Relaxed structures: Ti8AlC4

One point defect at a time was put into Ti8AlC4: Al-on-C antisite; C interstitial; H interstitial. The perfect cell has 26 atoms. Its lattice was held, and the atoms relaxed.

Ti8AlC4 (C2/m), relaxed in r2SCAN:
{"group": "C2/m", "cell": {"a": 14.974, "b": 3.114, "c": 10.588, "beta": 135.0}, "sites": [["Al", "2a", 0, 0, 0], ["C", "4i", 0.1548, 0, 0.8312], ["C", "4i", 0.1765, 0.5, 0.5217], ["Ti", "4i", 0.0418, 0, 0.3835], ["Ti", "4i", 0.1481, 0.5, 0.9594], ["Ti", "4i", 0.1586, 0.5, 0.7004], ["Ti", "4i", 0.1885, 0.5, 0.3369]]}

Ti8AlC4 (started in C2/m), relaxed in PBEsol (doubtful: it relaxed to a cell whose proportions differ from the given one's by over 8%):
{"group": "I4/m", "cell": {"a": 10.516, "c": 3.089}, "sites": [["Al", "2a", 0, 0, 0], ["C", "8h", 0.1547, 0.3235, 0], ["Ti", "8h", 0.0418, 0.6587, 0], ["Ti", "8h", 0.1478, 0.1884, 0.5]]}

A neutral Al-on-C antisite in Ti8AlC4 (C2/m), 26-atom cell, relaxed in r2SCAN:
26
Lattice="0 0 -6.2275 5.2942 5.2942 -1.5569 5.2942 -5.2942 -1.5569" pbc="T T T"
Ti 8.98 1.284 -8.119
C 6.897 -1.891 -7.78
Al 7.508 2.074 -6.451
Ti 6.85 -3.329 -6.217
Ti 6.963 -0.457 -6.225
Ti 3.681 0.425 -6.188
Ti 3.705 3.286 -6.234
C 3.319 -1.706 -6.135
Al 10.44 0.03 -6.077
C 6.871 -1.888 -4.669
Ti 4.749 -1.826 -4.663
C 3.65 1.892 -4.686
Ti 5.717 1.734 -4.6
Ti 1.845 -0.928 -4.522
Ti 8.74 1.492 -4.448
Ti 6.819 -3.339 -3.102
C 3.385 -1.619 -3.079
Ti 6.909 -0.481 -3.118
Ti 3.673 0.449 -3.121
C 7.188 1.583 -3.109
Ti 3.684 3.27 -3.113
Al 5.364 5.126 -1.753
Ti 5.624 1.654 -1.716
Ti 4.81 -1.731 -1.501
Ti 1.993 -1.637 -1.495
C 3.58 1.828 -1.531

A neutral Al-on-C antisite in Ti8AlC4 (C2/m), 26-atom cell, relaxed in PBEsol (doubtful: it relaxed to a cell whose proportions differ from the given one's by over 8%):
26
Lattice="0 0 -6.179 5.258 5.258 -1.5447 5.258 -5.258 -1.5447" pbc="T T T"
Ti 8.917 1.292 -8.062
C 6.851 -1.874 -7.716
Al 7.48 2.095 -6.383
Ti 6.789 -3.301 -6.171
Ti 6.933 -0.447 -6.173
Ti 3.651 0.413 -6.158
Ti 3.684 3.257 -6.179
C 3.299 -1.701 -6.092
Al 10.356 0.028 -6.04
C 6.826 -1.878 -4.633
Ti 4.728 -1.802 -4.624
Ti 5.67 1.705 -4.567
C 3.612 1.851 -4.644
Ti 1.837 -0.881 -4.5
Ti 8.688 1.467 -4.399
Ti 6.766 -3.319 -3.075
C 3.35 -1.629 -3.073
Ti 6.874 -0.48 -3.093
Ti 3.645 0.433 -3.081
C 7.133 1.575 -3.077
Ti 3.656 3.242 -3.091
Ti 5.588 1.645 -1.681
Al 5.321 5.074 -1.734
Ti 4.78 -1.707 -1.5
Ti 1.975 -1.619 -1.497
C 3.557 1.821 -1.523

A neutral C interstitial in Ti8AlC4 (C2/m), 26-atom cell, relaxed in r2SCAN:
27
Lattice="0 0 -6.2275 5.2942 5.2942 -1.5569 5.2942 -5.2942 -1.5569" pbc="T T T"
C 6.954 -1.864 -7.817
Ti 5.746 1.582 -7.808
Ti 8.567 1.61 -7.818
Ti 6.884 -3.271 -6.261
Ti 7.033 -0.479 -6.258
Ti 3.558 0.414 -6.285
C 3.381 -1.63 -6.25
C 7.165 1.594 -6.249
Ti 3.843 3.297 -6.181
Al 5.277 -5.035 -4.703
C 6.946 -1.862 -4.697
Ti 4.83 -1.709 -4.7
Ti 5.742 1.6 -4.699
Ti 8.594 1.567 -4.686
C 3.608 1.732 -4.699
C 5.527 3.603 -4.7
Ti 1.866 -1.611 -4.617
Ti 3.843 3.308 -3.22
Ti 6.931 -3.265 -3.141
C 3.395 -1.648 -3.143
Ti 7.034 -0.481 -3.138
Ti 3.587 0.43 -3.113
C 7.164 1.592 -3.142
Ti 1.865 -1.598 -1.665
Al 5.289 -5.168 -1.581
Ti 4.832 -1.69 -1.581
C 3.702 1.88 -1.586

A neutral C interstitial in Ti8AlC4 (C2/m), 26-atom cell, relaxed in PBEsol (doubtful: it relaxed to a cell whose proportions differ from the given one's by over 8%):
27
Lattice="0 0 -6.179 5.258 5.258 -1.5447 5.258 -5.258 -1.5447" pbc="T T T"
C 6.907 -1.854 -7.754
Ti 8.512 1.595 -7.758
Ti 5.708 1.579 -7.747
Ti 6.834 -3.25 -6.213
C 3.352 -1.617 -6.202
Ti 6.99 -0.474 -6.212
Ti 3.526 0.414 -6.235
C 7.121 1.583 -6.2
Ti 3.818 3.276 -6.138
Al 5.239 -4.992 -4.667
C 6.901 -1.85 -4.662
Ti 4.799 -1.689 -4.665
Ti 5.704 1.578 -4.663
C 3.589 1.731 -4.663
C 5.482 3.572 -4.662
Ti 1.854 -1.597 -4.582
Ti 8.537 1.555 -4.649
Ti 3.817 3.284 -3.19
Ti 6.876 -3.245 -3.115
C 3.372 -1.638 -3.117
Ti 6.994 -0.478 -3.111
Ti 3.553 0.426 -3.09
C 7.117 1.581 -3.118
Ti 1.85 -1.588 -1.651
Al 5.255 -5.144 -1.568
Ti 4.801 -1.677 -1.567
C 3.675 1.867 -1.574

A neutral H interstitial in Ti8AlC4 (C2/m), 26-atom cell, relaxed in r2SCAN:
27
Lattice="0 0 -6.2275 5.2942 5.2942 -1.5569 5.2942 -5.2942 -1.5569" pbc="T T T"
C 6.959 -1.952 -7.725
H 8.31 -0.222 -7.727
Ti 8.689 1.585 -7.725
Ti 5.819 1.701 -7.731
Ti 6.938 -3.299 -6.155
C 3.51 -1.61 -6.165
Ti 7.08 -0.436 -6.206
Al 0.128 0 -6.208
Ti 3.686 0.458 -6.169
C 7.248 1.652 -6.164
Ti 3.788 3.311 -6.167
C 7.021 -1.835 -4.614
Ti 4.939 -1.656 -4.613
Ti 2.08 -1.558 -4.613
Ti 8.688 1.586 -4.614
Ti 5.822 1.676 -4.608
C 3.74 1.88 -4.613
Ti 6.95 -3.292 -3.071
C 3.513 -1.626 -3.061
Ti 3.703 0.454 -3.056
C 7.257 1.648 -3.061
Ti 3.816 3.309 -3.058
Ti 7.078 -0.436 -3.02
Al 0.124 0.006 -3.017
Ti 4.926 -1.664 -1.5
Ti 2.091 -1.563 -1.5
C 3.747 1.884 -1.499

A neutral H interstitial in Ti8AlC4 (C2/m), 26-atom cell, relaxed in PBEsol (doubtful: it relaxed to a cell whose proportions differ from the given one's by over 8%):
27
Lattice="0 0 -6.179 5.258 5.258 -1.5447 5.258 -5.258 -1.5447" pbc="T T T"
C 6.918 -1.932 -7.665
H 8.262 -0.227 -7.667
Ti 8.631 1.578 -7.665
Ti 5.782 1.694 -7.669
Ti 7.035 -0.433 -6.153
Al 0.113 0.001 -6.151
Ti 6.886 -3.279 -6.106
C 3.485 -1.597 -6.118
Ti 3.667 0.455 -6.122
C 7.201 1.641 -6.117
Ti 3.769 3.283 -6.119
C 6.973 -1.827 -4.578
Ti 4.905 -1.651 -4.577
Ti 2.063 -1.541 -4.577
Ti 8.628 1.574 -4.578
Ti 5.784 1.671 -4.573
C 3.715 1.865 -4.576
Ti 6.898 -3.273 -3.048
C 3.487 -1.614 -3.037
Ti 7.035 -0.433 -3.002
Al 0.107 0.005 -3.003
Ti 3.68 0.45 -3.032
C 7.207 1.638 -3.036
Ti 3.792 3.285 -3.034
Ti 4.892 -1.656 -1.489
Ti 2.073 -1.546 -1.488
C 3.721 1.87 -1.489
